Crystal record: Y2MnSe2S2 (Imma)

Y2MnSe2S2 was built from Y2MnS4 (Fd-3m) by replacing 50% of the S by Se in an ordered pattern.

How was it computed?
VASP relaxed the cell in PBEsol, with PBE PAW potentials (S, Mn_pv, Se, Y_sv), a 500 eV cutoff, Gaussian smearing of 0.1 eV. That geometry also served for r2SCAN (VASP). A copy was also relaxed with the machine-learned potential PET-OMat-S.

Computing times, on virtual CPUs of a shared Intel Xeon server
Method | k-points | One run
PBEsol (VASP) | 5×5×5 | not given
r2SCAN (VASP) | 5×5×5 | not given
TASK (VASP) | 5×5×5 | not given
HSE06 (VASP) | 3×3×3 | not given
PET-OMat-S | n/a | under 1 s on 1 CPU
PBEsol+DMFT (w2dynamics) | 6×6×6 | 31 min on 8 CPUs
One run is the wall time to compute the 14-atom cell from scratch, at fixed geometry with those k-points, plus any analysis of its bands, orbitals and charges, which differs between methods. DMFT's k-points and times are for primitive cells, which can have fewer atoms, and one run covers its bands and all the iterations of its loop.

The formation energy's elemental references include the S8 molecule and antiferromagnetic fcc Mn. The spins were started parallel, and another order may lie lower.

Where are the atoms?
The crystal is orthorhombic (Imma). Its primitive cell in extended XYZ format, in Å:
14
Lattice="5.5901 3.9194 3.9475 5.5702 3.9388 -3.9388 -0.0198 7.8862 -0.0193" pbc="T T T"
S 9.677 13.678 -0.008
S 4.248 6.003 -0.005
S 6.892 7.872 -1.875
S 7.034 11.808 1.861
Se 6.993 7.879 2.015
Se 6.932 11.801 -2.028
Se 9.779 9.788 -0.015
Se 4.147 9.892 0.002
Mn 5.57 11.63 3.753
Mn 2.785 4.112 0.173
Y 6.963 9.84 -0.007
Y 4.168 7.881 -1.98
Y 6.973 5.897 0.003
Y 4.178 7.871 1.963

What is known of its stability?
At 0 K, PET-OMat-S finds no imaginary vibration at the zone centre. Its PBEsol energy of mixing from Y2MnS4 and Y2MnSe4 in the Fd-3m structure is +4 meV/atom.

What does the calculation predict?
Property | Method and value
Band gap (eV) | r2SCAN gives 1.02
Formation energy (eV/atom) | PET-OMat-S gives −1.571
Spin moment per atom (μB) | PBEsol gives 0.71, r2SCAN gives 0.71
Volume per atom (Å³) | PBEsol gives 24.83, PET-OMat-S gives 25.98

TASK in the program VASP disagrees on the band gap, giving 1.65 eV. Dynamical mean-field theory (PBEsol+DMFT in w2dynamics; U = 6 eV and J = 0.76 eV on Mn d; a static U of 3 eV on S p and 3 eV on Se p) describes the paramagnet at 600 K. Such results depend on U and J, and a gap is typically 0.6 eV off. The paramagnet is an insulator, whose states are 14% Mn d just below the gap and 3% just above. It has a gap of about 1.6 eV and unscreened d moments of up to 4.8 μB.